Crystal record: SrCa3Sn2O8 (Amm2)

SrCa3Sn2O8 was modelled from Sr2SnO4 (I4/mmm) by replacing 75% of the Sr by Ca in an ordered pattern.

The geometry is from HSE06 (VASP, 520 eV cutoff) under symmetry constraints. Single-point runs followed with RPA@r2SCAN (VASP). Values from r2SCAN (VASP) follow a separate relaxation.

Computing times, on virtual CPUs of a shared Intel Xeon server
Method | k-points | One run
HSE06 (VASP) | 3×3×3 | 13 min on 16 CPUs
r2SCAN (VASP) | 5×5×5 | 6.2 min on 2 CPUs
TASK (VASP) | 5×5×5 | 41 min on 1 CPU
RPA@r2SCAN (VASP) | n/a | 3.7 h on 16 CPUs
HSE06+BSE (VASP) | 4×4×4 | 19 min on 16 CPUs
One run is the wall time to compute the 14-atom cell from scratch, at fixed geometry with those k-points, plus any analysis of its bands, orbitals and charges, which differs between methods. Semilocal runs correct the energies, forces and stresses of HSE06 (VASP) for a coarse k-mesh, and a single run's time leaves them out. The time of a method with +BSE in its name includes its semilocal bands and screening, but not the run whose gap it borrows. The RPA's time for a cell covers about twenty starts of its program, on the primitive cell and several k-meshes, which count as one run.

A machine-learned potential finds that this structure, once disturbed, distorts and gains at least 72 meV per atom. The RPA's numerical error is about 5 meV per atom in a crystal with a clear gap and 15 in one without, or at times three times that, so it doesn't resolve smaller differences. The HSE06 k-mesh is coarse, which can put its gap about 0.05 eV off.

data_SrCa3Sn2O8
_symmetry_space_group_name_H-M 'Amm2'
_symmetry_Int_Tables_number 38
_cell_length_a 5.685
_cell_length_b 5.684
_cell_length_c 12.132
_cell_angle_alpha 90
_cell_angle_beta 90
_cell_angle_gamma 90
loop_
_atom_site_label
_atom_site_fract_x
_atom_site_fract_y
_atom_site_fract_z
O1 0.2471 0.2479 0.4987
O2 0 0 0.1693
O3 0.5 0 0.6698
O4 0.5 0 0.3355
O5 0 0 0.8299
Ca1 0 0 0.3534
Ca2 0.5 0 0.8523
Sr1 0.5 0 0.147
Ca3 0 0 0.6477
Sn1 0 0 0.9993
Sn2 0.5 0 0.5011

Property | HSE06 | r2SCAN | RPA@r2SCAN
Band gap (eV) | 4.57 | 3.61 | n/a
Formation energy (eV/atom) | −2.431 | −2.624 | −2.637
Volume per atom (Å³) | 14.00 | 14.07 | n/a
Harmonic-mean electron mass (m_e) | n/a | 0.376 | n/a

In HSE06 the gap is nearly direct in this ordered cell; the conduction edge is mainly Sn s and O s. Excitons were added by the Bethe-Salpeter equation (HSE06+BSE, in VASP), on PBEsol bands moved rigidly to the gap of HSE06. The equation's k-mesh and limited bands can put its refractive index 5% off, or 10% near the absorption edge. HSE06's gap is often 1 to 3 eV too narrow in a wide-gap crystal, and about 1 eV in a thin film, which puts the excitons too low by as much, and an index up to 15% too high. In HSE06+BSE, the mean refractive index at 589 nm is 2.02.

At 0 K, the machine-learned potential SevenNet-l3i5 finds it unstable, with imaginary vibration at the zone centre (down to 180i cm⁻¹).